Relaxed structures: MgCdZn4O6

In MgCdZn4O6, every O atom was replaced by S or Te. Each began in the structure of MgCdZn4O6, and the atoms and the lattice relaxed within its symmetry.

MgCdZn4O6 (P3m1), relaxed in r2SCAN:
{"group": "P3m1", "cell": {"a": 3.284, "c": 16.03}, "sites": [["Cd", "1b", "1/3", "2/3", 0.0038], ["Mg", "1b", "1/3", "2/3", 0.6592], ["O", "1b", "1/3", "2/3", 0.1421], ["O", "1b", "1/3", "2/3", 0.4632], ["O", "1b", "1/3", "2/3", 0.7821], ["O", "1c", "2/3", "1/3", 0.3027], ["O", "1c", "2/3", "1/3", 0.6235], ["O", "1c", "2/3", "1/3", 0.9424], ["Zn", "1b", "1/3", "2/3", 0.3402], ["Zn", "1c", "2/3", "1/3", 0.1797], ["Zn", "1c", "2/3", "1/3", 0.5009], ["Zn", "1c", "2/3", "1/3", 0.8208]]}

MgCdZn4O6 (P3m1), relaxed in PBEsol:
{"group": "P3m1", "cell": {"a": 3.281, "c": 16.017}, "sites": [["Cd", "1b", "1/3", "2/3", 0.0042], ["Mg", "1b", "1/3", "2/3", 0.6592], ["O", "1b", "1/3", "2/3", 0.1419], ["O", "1b", "1/3", "2/3", 0.463], ["O", "1b", "1/3", "2/3", 0.7826], ["O", "1c", "2/3", "1/3", 0.3024], ["O", "1c", "2/3", "1/3", 0.6233], ["O", "1c", "2/3", "1/3", 0.9428], ["Zn", "1b", "1/3", "2/3", 0.3399], ["Zn", "1c", "2/3", "1/3", 0.1793], ["Zn", "1c", "2/3", "1/3", 0.5008], ["Zn", "1c", "2/3", "1/3", 0.8213]]}

MgCdZn4O6 (P3m1), relaxed in r2SCAN+D3(BJ):
{"group": "P3m1", "cell": {"a": 3.272, "c": 15.98}, "sites": [["Cd", "1b", "1/3", "2/3", 0.004], ["Mg", "1b", "1/3", "2/3", 0.6591], ["O", "1b", "1/3", "2/3", 0.1422], ["O", "1b", "1/3", "2/3", 0.4633], ["O", "1b", "1/3", "2/3", 0.7819], ["O", "1c", "2/3", "1/3", 0.3028], ["O", "1c", "2/3", "1/3", 0.6236], ["O", "1c", "2/3", "1/3", 0.9422], ["Zn", "1b", "1/3", "2/3", 0.3402], ["Zn", "1c", "2/3", "1/3", 0.1797], ["Zn", "1c", "2/3", "1/3", 0.5009], ["Zn", "1c", "2/3", "1/3", 0.8206]]}

MgCdZn4S6 (P3m1), relaxed in r2SCAN+D3(BJ):
{"group": "P3m1", "cell": {"a": 3.867, "c": 19.163}, "sites": [["Cd", "1b", "1/3", "2/3", 0.0061], ["Mg", "1b", "1/3", "2/3", 0.6632], ["S", "1b", "1/3", "2/3", 0.1375], ["S", "1b", "1/3", "2/3", 0.458], ["S", "1b", "1/3", "2/3", 0.7906], ["S", "1c", "2/3", "1/3", 0.2978], ["S", "1c", "2/3", "1/3", 0.6179], ["S", "1c", "2/3", "1/3", 0.9504], ["Zn", "1b", "1/3", "2/3", 0.3365], ["Zn", "1c", "2/3", "1/3", 0.1763], ["Zn", "1c", "2/3", "1/3", 0.4968], ["Zn", "1c", "2/3", "1/3", 0.8296]]}

MgCdZn4Te6 (P3m1), relaxed in r2SCAN+D3(BJ):
{"group": "P3m1", "cell": {"a": 4.369, "c": 21.743}, "sites": [["Cd", "1b", "1/3", "2/3", 0.0062], ["Mg", "1b", "1/3", "2/3", 0.6651], ["Te", "1b", "1/3", "2/3", 0.1351], ["Te", "1b", "1/3", "2/3", 0.4566], ["Te", "1b", "1/3", "2/3", 0.7932], ["Te", "1c", "2/3", "1/3", 0.2958], ["Te", "1c", "2/3", "1/3", 0.617], ["Te", "1c", "2/3", "1/3", 0.9537], ["Zn", "1b", "1/3", "2/3", 0.3351], ["Zn", "1c", "2/3", "1/3", 0.1742], ["Zn", "1c", "2/3", "1/3", 0.4958], ["Zn", "1c", "2/3", "1/3", 0.8327]]}
